Relaxed structures: NpFe2Ge2

Films of NpFe2Ge2 with (100) faces were cut to different thicknesses. Each has the bulk's composition, and bare surfaces. The in-plane lattice was held at the bulk's, and all atoms relaxed.

NpFe2Ge2 (I4/mmm), spin-polarized, relaxed in PBEsol (our DFT code) (doubtful):
{"group": "I4/mmm", "cell": {"a": 3.963, "c": 9.726}, "sites": [["Fe", "4d", 0, 0.5, 0.25], ["Ge", "4e", 0, 0, 0.3711], ["Np", "2a", 0, 0, 0]]}

NpFe2Ge2 (I4/mmm), spin-polarized, relaxed in LDA (VASP):
{"group": "I4/mmm", "cell": {"a": 3.944, "c": 9.604}, "sites": [["Fe", "4d", 0, 0.5, 0.25], ["Ge", "4e", 0, 0, 0.37], ["Np", "2a", 0, 0, 0]]}

The (100) surface of NpFe2Ge2 (I4/mmm), 4.0 Å film, spin-polarized, relaxed in PBEsol (our DFT code) (doubtful):
10
Lattice="9.726 0 0 0 3.9631 0 0 0 14.9815" pbc="T T F"
Ge 1.433 1.982 5.872
Ge 8.293 1.982 5.872
Fe 1.958 0 6.985
Fe 7.769 0 6.985
Np 4.863 1.982 7.441
Np 0 0 7.541
Fe 2.905 1.982 7.996
Fe 6.821 1.982 7.996
Ge 3.43 0 9.109
Ge 6.296 0 9.109

The (100) surface of NpFe2Ge2 (I4/mmm), 4.0 Å film, spin-polarized, relaxed in LDA (VASP):
10
Lattice="9.6027 0 0 0 3.944 0 0 0 14.9815" pbc="T T F"
Ge 1.434 1.972 5.868
Ge 8.169 1.972 5.868
Fe 2.007 0 6.954
Fe 7.596 0 6.954
Np 0 0 7.528
Np 4.801 1.972 7.454
Fe 2.795 1.972 8.028
Fe 6.808 1.972 8.028
Ge 3.368 0 9.114
Ge 6.235 0 9.114
